Relaxed structures: Pt2Ni2GeSi3

A uniaxial stress strained Pt2Ni2GeSi3 along [100]. Positive strain is tensile. Indices refer to the conventional cell of the ordered crystal (Pm). The atoms and the rest of the lattice relaxed, so that the only stress is the imposed one.

Pt2Ni2GeSi3 (Pm), relaxed in PBEsol (Quantum ESPRESSO):
{"group": "Pm", "cell": {"a": 5.394, "b": 3.463, "c": 5.831, "beta": 90.22}, "sites": [["Ge", "1a", 0.1842, 0, 0.6097], ["Ni", "1b", 0.5036, 0.5, 0.6991], ["Ni", "1b", 0.9827, 0.5, 0.8087], ["Pt", "1a", 0.0009, 0, 0.1785], ["Pt", "1a", 0.5052, 0, 0.3108], ["Si", "1a", 0.6797, 0, 0.8988], ["Si", "1b", 0.321, 0.5, 0.0602], ["Si", "1b", 0.8227, 0.5, 0.4343]]}

Pt2Ni2GeSi3 (Pm), -2% uniaxial strain along [100], relaxed in PBEsol (Quantum ESPRESSO):
{"group": "Pm", "cell": {"a": 5.286, "b": 3.498, "c": 5.854, "beta": 90.19}, "sites": [["Ge", "1a", 0.1837, 0, 0.6118], ["Ni", "1b", 0.5016, 0.5, 0.6995], ["Ni", "1b", 0.9829, 0.5, 0.8085], ["Pt", "1a", 0.0014, 0, 0.1787], ["Pt", "1a", 0.5052, 0, 0.3105], ["Si", "1a", 0.6796, 0, 0.8962], ["Si", "1b", 0.3222, 0.5, 0.0615], ["Si", "1b", 0.8233, 0.5, 0.4334]]}

Pt2Ni2GeSi3 (Pm), -1% uniaxial strain along [100], relaxed in PBEsol (Quantum ESPRESSO):
{"group": "Pm", "cell": {"a": 5.34, "b": 3.481, "c": 5.843, "beta": 90.21}, "sites": [["Ge", "1a", 0.1839, 0, 0.6107], ["Ni", "1b", 0.5026, 0.5, 0.6993], ["Ni", "1b", 0.9829, 0.5, 0.8086], ["Pt", "1a", 0.0011, 0, 0.1787], ["Pt", "1a", 0.5052, 0, 0.3106], ["Si", "1a", 0.6797, 0, 0.8975], ["Si", "1b", 0.3216, 0.5, 0.0608], ["Si", "1b", 0.823, 0.5, 0.4339]]}

Pt2Ni2GeSi3 (Pm), +1% uniaxial strain along [100], relaxed in PBEsol (Quantum ESPRESSO):
{"group": "Pm", "cell": {"a": 5.447, "b": 3.445, "c": 5.822, "beta": 90.23}, "sites": [["Ge", "1a", 0.1846, 0, 0.6088], ["Ni", "1b", 0.5047, 0.5, 0.699], ["Ni", "1b", 0.9823, 0.5, 0.8086], ["Pt", "1a", 0.0006, 0, 0.1784], ["Pt", "1a", 0.5052, 0, 0.3109], ["Si", "1a", 0.6798, 0, 0.9001], ["Si", "1b", 0.3203, 0.5, 0.0595], ["Si", "1b", 0.8224, 0.5, 0.4347]]}

Pt2Ni2GeSi3 (Pm), +2% uniaxial strain along [100], relaxed in PBEsol (Quantum ESPRESSO):
{"group": "Pm", "cell": {"a": 5.501, "b": 3.427, "c": 5.809, "beta": 90.25}, "sites": [["Ge", "1a", 0.1851, 0, 0.6081], ["Ni", "1b", 0.5058, 0.5, 0.6988], ["Ni", "1b", 0.9815, 0.5, 0.8087], ["Pt", "1a", 0.0005, 0, 0.1781], ["Pt", "1a", 0.5054, 0, 0.3111], ["Si", "1a", 0.6799, 0, 0.9013], ["Si", "1b", 0.3195, 0.5, 0.0587], ["Si", "1b", 0.8222, 0.5, 0.4351]]}

Pt2Ni2GeSi3 (Pm), +2% uniaxial strain along [100], other dimensions held, relaxed in PBEsol (Quantum ESPRESSO):
{"group": "Pm", "cell": {"a": 5.501, "b": 3.463, "c": 5.831, "beta": 90.23}, "sites": [["Ge", "1a", 0.1854, 0, 0.6085], ["Ni", "1b", 0.5063, 0.5, 0.6999], ["Ni", "1b", 0.9829, 0.5, 0.808], ["Pt", "1a", 0.5046, 0, 0.3105], ["Pt", "1a", 0.9997, 0, 0.1784], ["Si", "1a", 0.6805, 0, 0.9006], ["Si", "1b", 0.3191, 0.5, 0.0602], ["Si", "1b", 0.8214, 0.5, 0.4338]]}
